Relaxed structures: Ba5Mg4In4

One point defect at a time was put into Ba5Mg4In4: Ba vacancy (4-fold site); H interstitial. The perfect cell has 26 atoms. Its lattice was held, and the atoms relaxed.

Ba5Mg4In4 (P-1), relaxed in r2SCAN:
{"group": "P-1", "cell": {"a": 5.091, "b": 9.831, "c": 9.831, "alpha": 86.16, "beta": 74.99, "gamma": 74.99}, "sites": [["Ba", "1a", 0, 0, 0], ["Ba", "2i", 0.2942, 0.3468, 0.0654], ["Ba", "2i", 0.3593, 0.935, 0.3466], ["In", "2i", 0.0445, 0.6827, 0.2285], ["In", "2i", 0.2729, 0.7713, 0.6823], ["Mg", "2i", 0.1025, 0.3366, 0.4588], ["Mg", "2i", 0.439, 0.4584, 0.6634]]}

Ba5Mg4In4 (P-1), relaxed in PBEsol:
{"group": "P-1", "cell": {"a": 5.029, "b": 9.669, "c": 9.669, "alpha": 86.12, "beta": 74.93, "gamma": 74.93}, "sites": [["Ba", "1a", 0, 0, 0], ["Ba", "2i", 0.2933, 0.349, 0.0649], ["Ba", "2i", 0.3578, 0.9356, 0.3488], ["In", "2i", 0.044, 0.6865, 0.2254], ["In", "2i", 0.2696, 0.7743, 0.686], ["Mg", "2i", 0.1039, 0.334, 0.4585], ["Mg", "2i", 0.4379, 0.4582, 0.666]]}

A neutral Ba vacancy (4-fold site) in Ba5Mg4In4 (P-1), 26-atom cell, relaxed in r2SCAN:
{"group": "P-1", "cell": {"a": 9.831, "b": 9.831, "c": 10.182, "alpha": 74.99, "beta": 74.99, "gamma": 86.16}, "sites": [["Ba", "1b", 0, 0, 0.5], ["Ba", "2i", 0.0634, 0.6868, 0.8382], ["Ba", "2i", 0.0651, 0.6513, 0.3036], ["Ba", "2i", 0.3124, 0.0591, 0.131], ["Ba", "2i", 0.3502, 0.0665, 0.6625], ["In", "2i", 0.2298, 0.304, 0.3657], ["In", "2i", 0.233, 0.3576, 0.8491], ["In", "2i", 0.3022, 0.7763, 0.4799], ["In", "2i", 0.3598, 0.7624, 0.969], ["Mg", "2i", 0.3333, 0.4635, 0.5425], ["Mg", "2i", 0.3436, 0.4497, 0.058], ["Mg", "2i", 0.4555, 0.6612, 0.7107], ["Mg", "2i", 0.4568, 0.6619, 0.2279]]}

A neutral Ba vacancy (4-fold site) in Ba5Mg4In4 (P-1), 26-atom cell, relaxed in PBEsol:
{"group": "P-1", "cell": {"a": 9.669, "b": 9.669, "c": 10.059, "alpha": 74.93, "beta": 74.93, "gamma": 86.12}, "sites": [["Ba", "1b", 0, 0, 0.5], ["Ba", "2i", 0.0632, 0.6862, 0.8369], ["Ba", "2i", 0.0656, 0.6515, 0.3045], ["Ba", "2i", 0.3124, 0.0588, 0.132], ["Ba", "2i", 0.3491, 0.0661, 0.6625], ["In", "2i", 0.2255, 0.3019, 0.3679], ["In", "2i", 0.2293, 0.3537, 0.8513], ["In", "2i", 0.3015, 0.7808, 0.479], ["In", "2i", 0.356, 0.7653, 0.9691], ["Mg", "2i", 0.3303, 0.4643, 0.543], ["Mg", "2i", 0.3406, 0.4497, 0.0592], ["Mg", "2i", 0.4566, 0.6635, 0.7096], ["Mg", "2i", 0.4576, 0.6657, 0.2272]]}

A neutral H interstitial in Ba5Mg4In4 (P-1), 26-atom cell, relaxed in r2SCAN:
27
Lattice="-6.7147 -6.7147 -2.5456 6.7147 -6.7147 -2.5456 0 0 10.1823" pbc="T T T"
Ba 1.888 -10.62 -2.567
Mg -0.875 -8.09 -2.55
In 3.028 -7.302 -2.53
Ba 6.675 -6.714 -2.482
In -0.607 -9.793 -0.021
Ba -3.924 -8.645 0.005
Mg 1.339 -7.557 -0.001
Mg -1.413 -5.885 0.001
Ba 3.851 -4.798 -0.005
In 0.534 -3.65 0.021
Mg -0.855 -8.103 2.543
In 3.003 -7.353 2.534
Ba 6.681 -6.73 2.482
In -3.101 -6.141 2.53
Ba 1.778 -10.754 2.564
Mg 0.801 -5.353 2.55
Ba -1.961 -2.823 2.567
In -0.677 -9.746 5.103
Ba -4.083 -8.538 5.084
Mg 1.34 -7.536 5.093
H 6.68 -6.727 5.091
Mg -1.414 -5.905 5.089
Ba 4.01 -4.904 5.098
In 0.604 -3.698 5.079
In -3.076 -6.09 7.649
Mg 0.781 -5.34 7.639
Ba -1.851 -2.688 7.619

A neutral H interstitial in Ba5Mg4In4 (P-1), 26-atom cell, relaxed in PBEsol:
27
Lattice="-6.6018 -6.6018 -2.5147 6.6018 -6.6018 -2.5147 0 0 10.0589" pbc="T T T"
Ba 1.874 -10.429 -2.539
Mg -0.877 -7.968 -2.518
In 3.016 -7.18 -2.494
Ba 6.564 -6.593 -2.429
In -0.596 -9.67 -0.027
Ba -3.845 -8.514 0.003
Mg 1.333 -7.449 -0.002
Mg -1.405 -5.768 0.002
Ba 3.773 -4.703 -0.004
In 0.523 -3.547 0.027
Ba 6.567 -6.624 2.429
Ba 1.737 -10.592 2.535
Mg -0.858 -7.987 2.51
In 2.985 -7.243 2.501
In -3.089 -6.037 2.494
Mg 0.805 -5.249 2.518
Ba -1.946 -2.788 2.539
In -0.682 -9.612 5.046
Ba -4.036 -8.385 5.023
Mg 1.335 -7.427 5.033
H 6.568 -6.615 5.03
Mg -1.408 -5.79 5.025
Ba 3.962 -4.831 5.036
In 0.609 -3.604 5.012
Mg 0.785 -5.23 7.549
Ba -1.808 -2.623 7.524
In -3.057 -5.973 7.558
